Crystal record: Ga8Te5Se3 (Pm)

The starting structure is that of GaTe (P6_3/mmc), with 3/8 of the Te replaced by Se in one ordered arrangement.

How was it computed?
VASP relaxed the cell in HSE06+D3, with PBE PAW potentials (Ga_d, Se, Te_GW), a 450 eV cutoff, Gaussian smearing of 0.02 eV, 25% exact exchange screened at 0.2 1/Å, and energies, forces and stresses corrected to twice the k-points along each axis by r2SCAN's change. A copy was also relaxed with r2SCAN+D3(BJ) (VASP).

Computing times, on virtual CPUs of a shared AMD EPYC server
Method | k-points | One run
HSE06+D3 (VASP) | 2×3×1 | 9.6 min on 16 CPUs
r2SCAN+D3(BJ) (VASP) | 4×7×2 | 4.1 min on 12 CPUs
B3PW91 (VASP) | 2×4×1 | 5.9 min on 16 CPUs
One run is the wall time to compute the 16-atom cell from scratch, at fixed geometry with those k-points, plus any analysis of its bands, orbitals and charges, which differs between methods. Semilocal runs correct the energies, forces and stresses of HSE06+D3 (VASP) for a coarse k-mesh, and a single run's time leaves them out.

Spin-orbit coupling is left out of the properties listed below, though the crystal holds Te. HSE06+D3 (VASP): In tests on layered crystals, this functional mostly had a layer's own lattice within 1%, but put the layers 2 to 3% too far apart. The HSE06+D3 k-mesh is coarse, which can put its gap about 0.1 eV off.

Where are the atoms?
The crystal is monoclinic, Pm (No. 6), with a = 6.851 Å, b = 3.963 Å, c = 16.904 Å, β = 90.1°. Its sites are Ga 1a (0.831, 0, 0.8169), 1b (0.668, 1/2, 0.3228), 1b (0.659, 1/2, 0.1784), 1a (0.831, 0, 0.6720), 1b (0.330, 1/2, 0.8165), 1a (0.173, 0, 0.3230), 1a (0.177, 0, 0.1782), 1b (0.330, 1/2, 0.6717); Se 1b (0.664, 1/2, 0.6089), 1b (0.335, 1/2, 0.1136), 1a (0.164, 0, 0.6086); Te 1a (0.835, 0, 0.1023), 1b (0.664, 1/2, 0.8935), 1a (0.837, 0, 0.3986), 1a (0.165, 0, 0.8940), 1b (0.336, 1/2, 0.4012).

What does the calculation predict?
Band gap (eV): HSE06+D3 gives 1.21, r2SCAN+D3(BJ) gives 0.76
Formation energy (eV/atom): r2SCAN+D3(BJ) gives −0.490
Volume per atom (Å³): HSE06+D3 gives 28.68, r2SCAN+D3(BJ) gives 28.23

In HSE06+D3 the valence edge is mainly Te p and Se p. Rev-vdW-DF2 in the program VASP disagrees on the band gap, giving 0.27 eV. LDA in the program GPAW disagrees on the band gap, giving 0.43 eV.

What is known of its stability?
At 0 K, the machine-learned potential PET-OMat-S+D3(BJ) finds no imaginary vibration in a supercell of 64 atoms. In HSE06+D3 another ordering, of space group Pm, lies 7 meV/atom lower.